Mg3Au2In4 (C2/m)

Mg3Au2In4 was built from Mg3Au2Ga4 (C2/m) by replacing Ga by Ge, then replacing Ge by In.

Method
Structure relaxed by PBEsol in our DFT code. Relaxed separately: the hybrid HSE06 (our DFT code) and the machine-learned potential MACE-MPA-0.

Computing times, on virtual CPUs of a shared AMD EPYC server
Method | k-points | One run
PBEsol (our DFT code) | 8×8×4 | 58 s on 1 CPU
r2SCAN (VASP) | 8×8×4 | not given
MS1 (VASP) | 8×8×4 | not given
HSE06 (our DFT code) | 8×8×4 | 48 s on 8 CPUs
MACE-MPA-0 | n/a | under 1 s on 1 CPU
One run is the wall time to compute the 9-atom cell from scratch, at fixed geometry with those k-points, plus any analysis of its bands, orbitals and charges, which differs between methods.

The cell's proportions changed by 24% as it relaxed. HSE06 tends to make a metal's bands too wide and its moments too large, so a GGA is often nearer to measurement. The density of states is a broadened average over interpolated bands, and can be 20% or more from the value at the Fermi level itself.

Properties
Property | PBEsol | HSE06 | MACE-MPA-0
Formation energy (eV/atom) | −0.268 | −0.279 | −0.252
Volume per atom (Å³) | 22.11 | 22.65 | 23.30
Bulk modulus (GPa) | n/a | n/a | 42
Density of states within 0.4 eV of E_F (states/eV per atom) | 0.33 | 0.26 | n/a

It has no band gap in PBEsol. It has none in HSE06 either.

Stability
At 0 K, MACE-MPA-0 finds no imaginary vibration in a supercell of 36 atoms.

Structure
The crystal is monoclinic (C2/m). Its primitive cell in fractional coordinates:
a, b, c = 6.808, 6.808, 8.838 Å; α, β, γ = 123.79°, 123.79°, 36.85°
Mg 0 0 0
Mg 0.2695 0.2695 0.3768
Mg 0.7305 0.7305 0.6232
In 0.9898 0.9898 0.3308
In 0.0102 0.0102 0.6692
In 0.3069 0.3069 0.9608
In 0.6931 0.6931 0.0392
Au 0.4074 0.4074 0.753
Au 0.5926 0.5926 0.247